Relaxed structures: ScPb2NbO6

A uniaxial stress strained ScPb2NbO6 along [010]. Positive strain is tensile. Indices refer to the conventional cell of the ordered crystal (Pmm2). On the tetragonal axes of the simpler crystal in which Sc and Nb aren't told apart, [010] is of the type <100>. The atoms and the rest of the lattice relaxed, so that the only stress is the imposed one.

ScPb2NbO6 (Pmm2), unstable to distortion according to a learned potential, relaxed in TPSS (VASP):
{"group": "Pmm2", "cell": {"a": 4.043, "b": 8.128, "c": 4.236}, "sites": [["Nb", "1d", 0.5, 0.5, 0.4283], ["O", "1a", 0, 0, 0.5059], ["O", "1b", 0, 0.5, 0.4964], ["O", "1c", 0.5, 0, 0.963], ["O", "1d", 0.5, 0.5, 0.9939], ["O", "2h", 0.5, 0.2616, 0.5097], ["Pb", "2g", 0, 0.2232, 0.8863], ["Sc", "1c", 0.5, 0, 0.4402]]}

ScPb2NbO6 (Pmm2), -1.6% uniaxial strain along [010], relaxed in r2SCAN (VASP) (doubtful):
{"group": "Pmm2", "cell": {"a": 4.021, "b": 7.959, "c": 4.346}, "sites": [["Nb", "1d", 0.5, 0.5, 0.419], ["O", "1a", 0, 0, 0.5146], ["O", "1b", 0, 0.5, 0.4941], ["O", "1c", 0.5, 0, 0.9706], ["O", "1d", 0.5, 0.5, 0.0023], ["O", "2h", 0.5, 0.2617, 0.5177], ["Pb", "2g", 0, 0.2244, 0.8763], ["Sc", "1c", 0.5, 0, 0.4312]]}

ScPb2NbO6 (Pmm2), -1.6% uniaxial strain along [010], relaxed in PBEsol (VASP):
{"group": "Pmm2", "cell": {"a": 4.007, "b": 7.93, "c": 4.282}, "sites": [["Nb", "1d", 0.5, 0.5, 0.4216], ["O", "1a", 0, 0, 0.5109], ["O", "1b", 0, 0.5, 0.4939], ["O", "1c", 0.5, 0, 0.9678], ["O", "1d", 0.5, 0.5, 0.9962], ["O", "2h", 0.5, 0.261, 0.5167], ["Pb", "2g", 0, 0.2243, 0.8811], ["Sc", "1c", 0.5, 0, 0.4335]]}

ScPb2NbO6 (Pmm2), -1.6% uniaxial strain along [010], relaxed in TPSS (VASP):
{"group": "Pmm2", "cell": {"a": 4.05, "b": 7.998, "c": 4.277}, "sites": [["Nb", "1d", 0.5, 0.5, 0.4233], ["O", "1a", 0, 0, 0.507], ["O", "1b", 0, 0.5, 0.4922], ["O", "1c", 0.5, 0, 0.965], ["O", "1d", 0.5, 0.5, 0.9938], ["O", "2h", 0.5, 0.2611, 0.5143], ["Pb", "2g", 0, 0.2242, 0.8857], ["Sc", "1c", 0.5, 0, 0.4382]]}

ScPb2NbO6 (Pmm2), -1.6% uniaxial strain along [010], relaxed in LDA (SIESTA):
{"group": "Pmm2", "cell": {"a": 4.003, "b": 7.907, "c": 4.15}, "sites": [["Nb", "1d", 0.5, 0.5, 0.4266], ["O", "1a", 0, 0, 0.4984], ["O", "1b", 0, 0.5, 0.4869], ["O", "1c", 0.5, 0, 0.9644], ["O", "1d", 0.5, 0.5, 0.9801], ["O", "2h", 0.5, 0.2597, 0.5083], ["Pb", "2g", 0, 0.2244, 0.9016], ["Sc", "1c", 0.5, 0, 0.4435]]}

ScPb2NbO6 (Pmm2), -0.8% uniaxial strain along [010], relaxed in r2SCAN (VASP) (doubtful):
{"group": "Pmm2", "cell": {"a": 4.02, "b": 8.023, "c": 4.313}, "sites": [["Nb", "1d", 0.5, 0.5, 0.4216], ["O", "1a", 0, 0, 0.5137], ["O", "1b", 0, 0.5, 0.496], ["O", "1c", 0.5, 0, 0.9688], ["O", "1d", 0.5, 0.5, 0.0012], ["O", "2h", 0.5, 0.262, 0.5153], ["Pb", "2g", 0, 0.2239, 0.8773], ["Sc", "1c", 0.5, 0, 0.4332]]}

ScPb2NbO6 (Pmm2), -0.8% uniaxial strain along [010], relaxed in PBEsol (VASP):
{"group": "Pmm2", "cell": {"a": 4.005, "b": 7.995, "c": 4.255}, "sites": [["Nb", "1d", 0.5, 0.5, 0.4242], ["O", "1a", 0, 0, 0.5104], ["O", "1b", 0, 0.5, 0.4959], ["O", "1c", 0.5, 0, 0.9665], ["O", "1d", 0.5, 0.5, 0.9957], ["O", "2h", 0.5, 0.2612, 0.5142], ["Pb", "2g", 0, 0.2238, 0.8818], ["Sc", "1c", 0.5, 0, 0.4351]]}

ScPb2NbO6 (Pmm2), -0.8% uniaxial strain along [010], relaxed in TPSS (VASP):
{"group": "Pmm2", "cell": {"a": 4.047, "b": 8.063, "c": 4.255}, "sites": [["Nb", "1d", 0.5, 0.5, 0.4259], ["O", "1a", 0, 0, 0.5064], ["O", "1b", 0, 0.5, 0.4943], ["O", "1c", 0.5, 0, 0.9639], ["O", "1d", 0.5, 0.5, 0.9937], ["O", "2h", 0.5, 0.2613, 0.5118], ["Pb", "2g", 0, 0.2237, 0.8861], ["Sc", "1c", 0.5, 0, 0.4394]]}

ScPb2NbO6 (Pmm2), -0.8% uniaxial strain along [010], relaxed in LDA (SIESTA):
{"group": "Pmm2", "cell": {"a": 4.0, "b": 7.971, "c": 4.129}, "sites": [["Nb", "1d", 0.5, 0.5, 0.4301], ["O", "1a", 0, 0, 0.4974], ["O", "1b", 0, 0.5, 0.4894], ["O", "1c", 0.5, 0, 0.9633], ["O", "1d", 0.5, 0.5, 0.9807], ["O", "2h", 0.5, 0.2598, 0.5052], ["Pb", "2g", 0, 0.2238, 0.902], ["Sc", "1c", 0.5, 0, 0.4443]]}

ScPb2NbO6 (Pmm2), +0.8% uniaxial strain along [010], relaxed in r2SCAN (VASP) (doubtful):
{"group": "Pmm2", "cell": {"a": 4.014, "b": 8.153, "c": 4.264}, "sites": [["Nb", "1d", 0.5, 0.5, 0.4264], ["O", "1a", 0, 0, 0.5122], ["O", "1b", 0, 0.5, 0.4996], ["O", "1c", 0.5, 0, 0.9662], ["O", "1d", 0.5, 0.5, 0.0006], ["O", "2h", 0.5, 0.2626, 0.5115], ["Pb", "2g", 0, 0.223, 0.8779], ["Sc", "1c", 0.5, 0, 0.4357]]}

ScPb2NbO6 (Pmm2), +0.8% uniaxial strain along [010], relaxed in PBEsol (VASP):
{"group": "Pmm2", "cell": {"a": 3.998, "b": 8.124, "c": 4.212}, "sites": [["Nb", "1d", 0.5, 0.5, 0.4291], ["O", "1a", 0, 0, 0.5094], ["O", "1b", 0, 0.5, 0.4997], ["O", "1c", 0.5, 0, 0.9643], ["O", "1d", 0.5, 0.5, 0.9955], ["O", "2h", 0.5, 0.2619, 0.5101], ["Pb", "2g", 0, 0.2229, 0.8821], ["Sc", "1c", 0.5, 0, 0.4373]]}

ScPb2NbO6 (Pmm2), +0.8% uniaxial strain along [010], relaxed in TPSS (VASP):
{"group": "Pmm2", "cell": {"a": 4.038, "b": 8.193, "c": 4.219}, "sites": [["Nb", "1d", 0.5, 0.5, 0.4305], ["O", "1a", 0, 0, 0.5057], ["O", "1b", 0, 0.5, 0.4983], ["O", "1c", 0.5, 0, 0.9621], ["O", "1d", 0.5, 0.5, 0.9942], ["O", "2h", 0.5, 0.2619, 0.508], ["Pb", "2g", 0, 0.2228, 0.8861], ["Sc", "1c", 0.5, 0, 0.4407]]}

ScPb2NbO6 (Pmm2), +0.8% uniaxial strain along [010], relaxed in LDA (SIESTA):
{"group": "Pmm2", "cell": {"a": 3.989, "b": 8.1, "c": 4.101}, "sites": [["Nb", "1d", 0.5, 0.5, 0.4345], ["O", "1a", 0, 0, 0.4974], ["O", "1b", 0, 0.5, 0.4932], ["O", "1c", 0.5, 0, 0.9621], ["O", "1d", 0.5, 0.5, 0.9814], ["O", "2h", 0.5, 0.2606, 0.5008], ["Pb", "2g", 0, 0.2229, 0.902], ["Sc", "1c", 0.5, 0, 0.4454]]}

ScPb2NbO6 (Pmm2), +1.6% uniaxial strain along [010], relaxed in r2SCAN (VASP) (doubtful):
{"group": "Pmm2", "cell": {"a": 4.011, "b": 8.217, "c": 4.245}, "sites": [["Nb", "1d", 0.5, 0.5, 0.4286], ["O", "1a", 0, 0, 0.5117], ["O", "1b", 0, 0.5, 0.5014], ["O", "1c", 0.5, 0, 0.9652], ["O", "1d", 0.5, 0.5, 0.0008], ["O", "2h", 0.5, 0.263, 0.5101], ["Pb", "2g", 0, 0.2226, 0.8777], ["Sc", "1c", 0.5, 0, 0.4363]]}

ScPb2NbO6 (Pmm2), +1.6% uniaxial strain along [010], relaxed in PBEsol (VASP):
{"group": "Pmm2", "cell": {"a": 3.994, "b": 8.188, "c": 4.196}, "sites": [["Nb", "1d", 0.5, 0.5, 0.4312], ["O", "1a", 0, 0, 0.5091], ["O", "1b", 0, 0.5, 0.5015], ["O", "1c", 0.5, 0, 0.9634], ["O", "1d", 0.5, 0.5, 0.9959], ["O", "2h", 0.5, 0.2623, 0.5087], ["Pb", "2g", 0, 0.2225, 0.8817], ["Sc", "1c", 0.5, 0, 0.4377]]}

ScPb2NbO6 (Pmm2), +1.6% uniaxial strain along [010], relaxed in TPSS (VASP):
{"group": "Pmm2", "cell": {"a": 4.033, "b": 8.258, "c": 4.205}, "sites": [["Nb", "1d", 0.5, 0.5, 0.4325], ["O", "1a", 0, 0, 0.5054], ["O", "1b", 0, 0.5, 0.5], ["O", "1c", 0.5, 0, 0.9614], ["O", "1d", 0.5, 0.5, 0.9947], ["O", "2h", 0.5, 0.2623, 0.5067], ["Pb", "2g", 0, 0.2223, 0.8856], ["Sc", "1c", 0.5, 0, 0.441]]}

ScPb2NbO6 (Pmm2), +1.6% uniaxial strain along [010], relaxed in LDA (SIESTA):
{"group": "Pmm2", "cell": {"a": 3.984, "b": 8.164, "c": 4.09}, "sites": [["Nb", "1d", 0.5, 0.5, 0.4365], ["O", "1a", 0, 0, 0.4974], ["O", "1b", 0, 0.5, 0.4949], ["O", "1c", 0.5, 0, 0.9615], ["O", "1d", 0.5, 0.5, 0.9819], ["O", "2h", 0.5, 0.261, 0.4993], ["Pb", "2g", 0, 0.2225, 0.9016], ["Sc", "1c", 0.5, 0, 0.4456]]}

ScPb2NbO6 (Pmm2), +1.6% uniaxial strain along [010], other dimensions held, relaxed in r2SCAN (VASP) (doubtful):
{"group": "Pmm2", "cell": {"a": 4.018, "b": 8.217, "c": 4.285}, "sites": [["Nb", "1d", 0.5, 0.5, 0.4274], ["O", "1a", 0, 0, 0.513], ["O", "1b", 0, 0.5, 0.5019], ["O", "1c", 0.5, 0, 0.9668], ["O", "1d", 0.5, 0.5, 0.0047], ["O", "2h", 0.5, 0.2631, 0.5117], ["Pb", "2g", 0, 0.2225, 0.8742], ["Sc", "1c", 0.5, 0, 0.4341]]}

ScPb2NbO6 (Pmm2), +1.6% uniaxial strain along [010], other dimensions held, relaxed in PBEsol (VASP):
{"group": "Pmm2", "cell": {"a": 4.002, "b": 8.188, "c": 4.232}, "sites": [["Nb", "1d", 0.5, 0.5, 0.4302], ["O", "1a", 0, 0, 0.5101], ["O", "1b", 0, 0.5, 0.5022], ["O", "1c", 0.5, 0, 0.9647], ["O", "1d", 0.5, 0.5, 0.9997], ["O", "2h", 0.5, 0.2624, 0.5102], ["Pb", "2g", 0, 0.2224, 0.8783], ["Sc", "1c", 0.5, 0, 0.4358]]}

ScPb2NbO6 (Pmm2), +1.6% uniaxial strain along [010], other dimensions held, relaxed in TPSS (VASP):
{"group": "Pmm2", "cell": {"a": 4.042, "b": 8.258, "c": 4.236}, "sites": [["Nb", "1d", 0.5, 0.5, 0.4316], ["O", "1a", 0, 0, 0.5063], ["O", "1b", 0, 0.5, 0.5007], ["O", "1c", 0.5, 0, 0.9622], ["O", "1d", 0.5, 0.5, 0.998], ["O", "2h", 0.5, 0.2625, 0.5083], ["Pb", "2g", 0, 0.2223, 0.8823], ["Sc", "1c", 0.5, 0, 0.4396]]}

ScPb2NbO6 (Pmm2), +1.6% uniaxial strain along [010], other dimensions held, relaxed in LDA (SIESTA):
{"group": "Pmm2", "cell": {"a": 3.994, "b": 8.164, "c": 4.114}, "sites": [["Nb", "1d", 0.5, 0.5, 0.4356], ["O", "1a", 0, 0, 0.4982], ["O", "1b", 0, 0.5, 0.4958], ["O", "1c", 0.5, 0, 0.9619], ["O", "1d", 0.5, 0.5, 0.9846], ["O", "2h", 0.5, 0.2611, 0.5012], ["Pb", "2g", 0, 0.2225, 0.8983], ["Sc", "1c", 0.5, 0, 0.4444]]}
